Orthorhombic LuScGe2 from first principles

This crystal was built from YScGe2 (Amm2) by replacing Y by Lu.

Our DFT code relaxed the cell in r2SCAN, with our DFT code's soft PAW datasets, plane waves to 500 eV, Gaussian smearing of 0.1 eV. A copy was also relaxed with PBEsol (our DFT code).

Computing times, on virtual CPUs of a shared AMD EPYC server
Method | k-points | One run
r2SCAN (our DFT code) | 10×10×10 | 93 s on 1 CPU
PBEsol (our DFT code) | 10×10×10 | 66 s on 1 CPU
MS-B86bl (VASP) | 10×10×10 | not given
TPSS (VASP) | 10×10×10 | not given
HSE06 (our DFT code) | 8×8×8 | 60 s on 4 CPUs
One run is the wall time to compute the 4-atom cell from scratch, at fixed geometry with those k-points, plus any analysis of its bands, orbitals and charges, which differs between methods.

The plasma energy is the unscreened one, from the bands' slopes on the Fermi surface, which was sampled on a fine grid of its own, and not on the k-mesh. It is not the plasmon's energy, which is shifted by transitions between bands. Among metals that have been measured, Drude fits to optical data mostly come within 10% of such values for simple and noble metals. They are up to about 40% lower for transition metals and their compounds, and lower still for strongly correlated ones. The mean over directions is a root mean square. The resistivity is only the part that phonons cause in a perfect, ordered crystal, by the Boltzmann equation with harmonic phonons and no thermal expansion. In tests, half of 74 compounds measured 1.1 to 2 times r2SCAN's value, or 1.2 to 2.1 times PBEsol's, in part from their defects. A quarter measured more, carbides often several times as much, and a few about a third less than was computed. The mean over directions is the inverse of the mean conductivity, and is near a polycrystal's value.

Method | Formation energy (eV/atom) | Volume per atom (Å³) | Resistivity from phonons at 300 K (mean over directions), in μΩ cm | Drude plasma energy (mean over directions), in eV
r2SCAN | −0.893 | 20.03 | 23.5 | 4.07
PBEsol | −0.880 | 19.52 | 21.3 | 3.99

It has no band gap in r2SCAN, and the states at the Fermi level are mainly Sc d and Lu d. It has none in HSE06 either.

At 0 K, r2SCAN finds no imaginary vibration in a supercell of 256 atoms.

{"space_group": "Amm2 (No. 38)", "abc_angstrom": [3.823, 4.081, 10.271], "angles": [90, 90, 90], "sites": [["Sc", "2b", 0.5, 0, 0.725], ["Ge", "2a", 0, 0, 0.2729], ["Ge", "2b", 0.5, 0, 0.4504], ["Lu", "2a", 0, 0, 0.9997]]}